Relaxed structures: WAlN2

Films of WAlN2 with (11-20) faces were cut to different thicknesses. Each has the bulk's composition, and bare surfaces. Indices refer to the conventional cell of the ordered crystal (P3m1). The in-plane lattice was held at the bulk's, and all atoms relaxed.

The (11-20) surface of WAlN2 (P3m1), 4.5 Å film, relaxed in PBE (Quantum ESPRESSO):
12
Lattice="5.8039 0 0 0 5.1915 0 0 0 15.996" pbc="T T F"
N 5.773 0.838 6.379
N 2.681 4.292 6.403
Al 0.861 4.441 6.581
W 3.883 0.697 6.784
Al 0.635 1.71 7.998
N 2.558 1.804 7.998
N 0.062 3.471 7.998
W 3.723 3.629 7.998
W 3.883 0.697 9.212
Al 0.861 4.441 9.415
N 5.773 0.838 9.617
N 2.681 4.292 9.593

The (11-20) surface of WAlN2 (P3m1), 6.0 Å film, relaxed in PBE (Quantum ESPRESSO):
16
Lattice="5.8039 0 0 0 5.1915 0 0 0 17.494" pbc="T T F"
N 5.736 0.793 6.437
N 2.74 4.347 6.42
Al 0.936 4.471 6.605
W 3.864 0.694 6.846
N 0.102 3.486 7.895
Al 0.618 1.725 7.951
N 2.529 1.766 7.977
W 3.789 3.484 8.043
W 3.789 0.888 9.451
Al 0.618 4.321 9.543
N 2.529 4.362 9.517
N 0.102 0.89 9.599
W 3.864 3.289 10.648
Al 0.936 1.876 10.889
N 2.74 1.751 11.074
N 5.736 3.389 11.057

The (11-20) surface of WAlN2 (P3m1), 7.5 Å film, relaxed in PBE (Quantum ESPRESSO):
20
Lattice="5.8039 0 0 0 5.1915 0 0 0 18.992" pbc="T T F"
N 5.733 0.791 6.408
N 2.731 4.318 6.441
Al 0.917 4.46 6.578
W 3.86 0.67 6.813
Al 0.679 1.725 7.918
N 2.595 1.786 7.916
N 0.091 3.466 7.873
W 3.775 3.524 8.075
N 0.162 0.908 9.496
W 3.82 0.916 9.496
Al 0.598 4.304 9.496
N 2.541 4.305 9.496
W 3.775 3.524 10.917
Al 0.679 1.725 11.074
N 2.595 1.786 11.076
N 0.091 3.466 11.119
W 3.86 0.67 12.179
Al 0.917 4.46 12.414
N 5.733 0.791 12.584
N 2.731 4.318 12.551

The (11-20) surface of WAlN2 (P3m1), 9.0 Å film, relaxed in PBE (Quantum ESPRESSO):
24
Lattice="5.8039 0 0 0 5.1915 0 0 0 20.4901" pbc="T T F"
N 5.715 0.791 6.377
N 2.714 4.303 6.452
Al 0.896 4.456 6.556
W 3.847 0.65 6.823
Al 0.657 1.736 7.878
N 2.588 1.802 7.866
N 0.078 3.477 7.866
W 3.736 3.514 8.093
N 0.166 0.89 9.46
W 3.871 0.915 9.484
Al 0.687 4.307 9.474
N 2.612 4.307 9.525
Al 0.687 1.712 11.017
N 2.612 1.711 10.965
N 0.166 3.485 11.03
W 3.871 3.51 11.006
W 3.736 0.919 12.397
N 0.078 0.882 12.624
Al 0.657 4.332 12.612
N 2.588 4.398 12.624
W 3.847 3.246 13.667
Al 0.896 1.861 13.934
N 2.714 1.707 14.038
N 5.715 3.387 14.113
